Computed properties of Hf3Co3Ge2Si (P-62m)

This crystal was derived from Ti3Co3Ge2Si (P-62m; itself made from TiCoGe by substitution) by replacing Ti by Hf.

Method
VASP relaxed the cell in PBEsol, with PBE PAW potentials (Si, Co, Ge_d, Hf_pv), a 500 eV cutoff, Gaussian smearing of 0.1 eV. That geometry also served for MS2 (VASP). A copy was also relaxed with the machine-learned potential PET-OMat-S.

Computing times, on virtual CPUs of a shared server
Method | k-points | One run
PBEsol (VASP) | 6×6×8 | 4.7 min on 4 CPUs
MS2 (VASP) | 6×6×8 | 13 min on 4 CPUs
PET-OMat-S | n/a | under 1 s on 1 CPU
One run is the wall time to compute the 9-atom cell from scratch, at fixed geometry with those k-points, plus any analysis of its bands, orbitals and charges, which differs between methods.

The density of states is a broadened average over interpolated bands, and can be 20% or more from the value at the Fermi level itself. The spins were started parallel, and another order may lie lower.

Structure
The crystal is hexagonal (P-62m). Its primitive cell in POSCAR format:
Hf3Co3Ge2Si
1.0
6.296 0 0
-3.148 5.4525 0
0 0 3.7757
Si Hf Co Ge
1 3 3 2
Direct
0 0 0.5
0.579 0 0.5
0.421 0.421 0.5
0 0.579 0.5
0.2338 0 0
0.7662 0.7662 0
0 0.2338 0
0.3333 0.6667 0
0.6667 0.3333 0

Properties
Formation energy (eV/atom): PBEsol gives −0.767, PET-OMat-S gives −0.687
Spin moment per atom (μB): PBEsol gives 0.05, MS2 gives 0.35
Volume per atom (Å³): PBEsol gives 14.40, PET-OMat-S gives 14.93
Bulk modulus (GPa): PET-OMat-S gives 169
Density of states at E_F (states/eV per atom): PBEsol gives 0.77, MS2 gives 0.50

It has no band gap in PBEsol, and the states at the Fermi level are mainly Co d and Hf d. With 8×8×11 k-points in place of 6×6×8, PBEsol gives a spin moment per atom of 0.01 μB.

Stability
At 0 K, PET-OMat-S finds no imaginary vibration in a supercell of 72 atoms.